Relaxed structures: Al2O3

Films of Al2O3 with (001) faces were cut to different thicknesses. Each has the bulk's composition, and bare surfaces. The in-plane lattice was held at the bulk's, and all atoms relaxed.

The (001) surface of Al2O3 (C2/m), 5.5 Å film, relaxed in PBE (VASP):
10
Lattice="2.9413 0 0 -1.4706 5.964 0 0 0 17.7584" pbc="T T F"
O 0 1.564 6.743
O 0 4.842 6.974
Al 1.471 5.889 7.287
Al 0 3.056 7.609
O 1.471 3.153 8.635
O 0 0.062 9.124
Al 1.471 0.159 10.15
Al 1.471 3.29 10.471
O 0 4.337 10.785
O 1.471 1.651 11.015

The (001) surface of Al2O3 (C2/m), 11.0 Å film, relaxed in PBE (VASP):
20
Lattice="2.9413 0 0 -1.4706 5.964 0 0 0 23.2599" pbc="T T F"
O 0 1.482 6.66
O 0 4.851 7.142
Al 0 2.998 7.466
Al 1.471 5.921 7.479
O 1.471 2.961 8.471
O 0 0.283 9.324
Al 1.471 3.311 10.18
O 0 4.241 10.386
Al 1.471 0.141 10.49
O 1.471 1.893 11.263
O 1.471 5.911 11.997
Al 0 1.7 12.77
O 0 3.564 12.874
Al 1.471 4.494 13.08
O 1.471 1.557 13.936
O 1.471 4.843 14.789
Al 1.471 1.884 15.781
Al 0 4.806 15.794
O 0 2.953 16.118
O 1.471 0.358 16.599

The (001) surface of Al2O3 (C2/m), 16.5 Å film, relaxed in PBE (VASP):
30
Lattice="2.9413 0 0 -1.4706 5.964 0 0 0 28.7614" pbc="T T F"
O 0 1.478 6.67
O 0 4.849 7.148
Al 0 2.997 7.467
Al 1.471 5.917 7.491
O 1.471 2.964 8.472
O 0 0.266 9.338
Al 1.471 3.327 10.176
O 0 4.224 10.406
Al 1.471 0.11 10.514
O 1.471 1.908 11.254
O 1.471 5.897 11.983
Al 0 1.728 12.666
O 0 3.609 12.971
Al 1.471 4.579 13.234
O 1.471 1.438 13.802
O 1.471 4.991 14.96
Al 1.471 1.851 15.527
O 0 2.821 15.79
Al 0 4.702 16.095
O 1.471 0.533 16.779
O 1.471 4.522 17.507
Al 0 0.356 18.247
O 0 2.206 18.355
Al 1.471 3.103 18.585
O 1.471 0.199 19.423
O 1.471 3.466 20.289
Al 1.471 0.512 21.271
Al 0 3.433 21.294
O 0 1.58 21.613
O 0 4.952 22.091

The (001) surface of Al2O3 (C2/m), 22.0 Å film, relaxed in PBE (VASP):
40
Lattice="2.9413 0 0 -1.4706 5.964 0 0 0 34.2629" pbc="T T F"
O 0 1.47 6.669
O 0 4.842 7.147
Al 0 2.99 7.465
Al 1.471 5.91 7.49
O 1.471 2.957 8.47
O 0 0.259 9.337
Al 1.471 3.322 10.174
O 0 4.218 10.405
Al 1.471 0.103 10.514
O 1.471 1.903 11.251
O 1.471 5.892 11.983
Al 0 1.725 12.66
O 0 3.606 12.973
Al 1.471 4.577 13.241
O 1.471 1.436 13.795
O 1.471 4.975 14.971
Al 1.471 1.86 15.514
O 0 2.803 15.8
Al 0 4.666 16.116
O 1.471 0.548 16.764
O 1.471 4.507 17.499
Al 0 0.389 18.147
O 0 2.252 18.463
Al 1.471 3.195 18.749
O 1.471 0.08 19.292
O 1.471 3.62 20.468
Al 1.471 0.479 21.022
O 0 1.45 21.29
Al 0 3.33 21.603
O 0 5.127 22.28
O 1.471 3.152 23.012
Al 1.471 4.952 23.749
O 0 0.837 23.858
Al 1.471 1.734 24.089
O 0 4.797 24.925
O 1.471 2.098 25.793
Al 0 2.066 26.798
Al 0 5.11 26.773
O 0 0.213 27.116
O 0 3.585 27.594
